Crystal record: Ti4TlIn3Sn4 (Cm)

Ti4TlIn3Sn4 was built from ZrInSn (Cmcm) by replacing Zr by Ti, then replacing 25% of the In by Tl in an ordered pattern.

Method
r2SCAN: meta-GGA DFT (VASP), gave the structure
PBEsol: plane-wave DFT (VASP), relaxed for itself
PET-OMat-S: machine-learned potential, relaxed for itself

Computing times, on virtual CPUs of a shared AMD EPYC server
Method | k-points | One run
r2SCAN (VASP) | 6×6×4 | 3.3 min on 8 CPUs
PBEsol (VASP) | 6×6×4 | 3 min on 4 CPUs
PET-OMat-S | n/a | under 1 s on 1 CPU
One run is the wall time to compute the 12-atom cell from scratch, at fixed geometry with those k-points, plus any analysis of its bands, orbitals and charges, which differs between methods.

The density of states is a broadened average over interpolated bands, and can be 20% or more from the value at the Fermi level itself.

Structure
The crystal is monoclinic (Cm). Its primitive cell in POSCAR format:
Ti4TlIn3Sn4
1.0
4.0909 0.0021 4.1103
-4.0909 -0.0021 4.1103
2.0416 -7.4805 0
Ti Tl In Sn
4 1 3 4
Direct
0.4174 0.3326 0.8256
0.9195 0.8305 0.8253
0.5806 0.6678 0.1751
0.0822 0.1694 0.1751
0.7524 0.9976 0.4907
0.2522 0.4978 0.4922
0.2477 0.0023 0.5089
0.7477 0.5023 0.5089
0.5888 0.1612 0.1425
0.0901 0.6599 0.143
0.4108 0.8393 0.8564
0.9107 0.3392 0.8564

Properties
Property | Method and value
Formation energy (eV/atom) | r2SCAN gives −0.130, PBEsol gives −0.179, PET-OMat-S gives −0.094
Volume per atom (Å³) | r2SCAN gives 20.97, PBEsol gives 20.41, PET-OMat-S gives 21.41
Bulk modulus (GPa) | PET-OMat-S gives 77
Density of states within 0.4 eV of E_F (states/eV per atom) | r2SCAN gives 0.54, PBEsol gives 0.60

It has no band gap in r2SCAN, and the states at the Fermi level are mainly Ti d.

Stability
At 0 K, PET-OMat-S finds no imaginary vibration in a supercell of 48 atoms.